Relaxed structures: VB

Films of VB with (001) faces were cut to different thicknesses. Each has the bulk's composition, and bare surfaces. The in-plane lattice was held at the bulk's, and all atoms relaxed.

The (001) surface of VB (Pnma), 4.3 Å film, relaxed in r2SCAN:
8
Lattice="5.6485 0 0 0 2.9658 0 0 0 16.1641" pbc="T T F"
V 1.825 2.224 6.596
B 0.257 0.741 6.666
B 5.434 2.224 7.391
V 3.781 0.741 7.473
V 0.957 0.741 8.691
B 2.61 2.224 8.773
B 3.081 0.741 9.498
V 4.649 2.224 9.568

The (001) surface of VB (Pnma), 4.3 Å film, relaxed in PBEsol:
8
Lattice="5.6245 0 0 0 2.9545 0 0 0 16.1641" pbc="T T F"
V 1.819 2.216 6.603
B 0.252 0.739 6.67
B 5.414 2.216 7.41
V 3.764 0.739 7.481
V 0.952 0.739 8.684
B 2.602 2.216 8.754
B 3.065 0.739 9.494
V 4.631 2.216 9.561

The (001) surface of VB (Pnma), 6.4 Å film, relaxed in r2SCAN:
12
Lattice="5.6485 0 0 0 2.9658 0 0 0 18.3013" pbc="T T F"
B 0.297 0.741 6.616
V 1.863 2.224 6.564
B 5.438 2.224 7.28
V 3.805 0.741 7.519
V 0.974 0.741 8.665
B 2.628 2.224 8.678
B 3.021 0.741 9.623
V 4.675 2.224 9.636
V 1.844 2.224 10.783
B 0.21 0.741 11.021
V 3.785 0.741 11.737
B 5.352 2.224 11.686

The (001) surface of VB (Pnma), 6.4 Å film, relaxed in PBEsol:
12
Lattice="5.6245 0 0 0 2.9545 0 0 0 18.3013" pbc="T T F"
B 0.298 0.739 6.631
V 1.863 2.216 6.58
B 5.429 2.216 7.321
V 3.792 0.739 7.527
V 0.97 0.739 8.673
B 2.617 2.216 8.68
B 3.008 0.739 9.622
V 4.655 2.216 9.628
V 1.832 2.216 10.774
B 0.195 0.739 10.98
V 3.762 0.739 11.721
B 5.327 2.216 11.67

The (001) surface of VB (Pnma), 8.5 Å film, relaxed in r2SCAN:
16
Lattice="5.6485 0 0 0 2.9658 0 0 0 20.4386" pbc="T T F"
V 1.851 2.224 6.549
B 0.28 0.741 6.596
B 5.431 2.224 7.282
V 3.796 0.741 7.538
V 0.959 0.741 8.652
B 2.609 2.224 8.674
B 2.993 0.741 9.606
V 4.676 2.224 9.632
B 0.168 0.741 10.832
V 1.852 2.224 10.806
V 3.783 0.741 11.787
B 5.433 2.224 11.764
V 0.972 0.741 12.901
B 2.606 2.224 13.156
B 3.104 0.741 13.842
V 4.676 2.224 13.89

The (001) surface of VB (Pnma), 8.5 Å film, relaxed in PBEsol:
16
Lattice="5.6245 0 0 0 2.9545 0 0 0 20.4386" pbc="T T F"
B 0.273 0.739 6.618
V 1.844 2.216 6.566
B 5.419 2.216 7.33
V 3.781 0.739 7.547
V 0.955 0.739 8.663
B 2.597 2.216 8.677
B 2.98 0.739 9.608
V 4.651 2.216 9.637
B 0.167 0.739 10.83
V 1.838 2.216 10.802
V 3.767 0.739 11.776
B 5.409 2.216 11.761
V 0.968 0.739 12.892
B 2.607 2.216 13.108
B 3.085 0.739 13.821
V 4.656 2.216 13.873
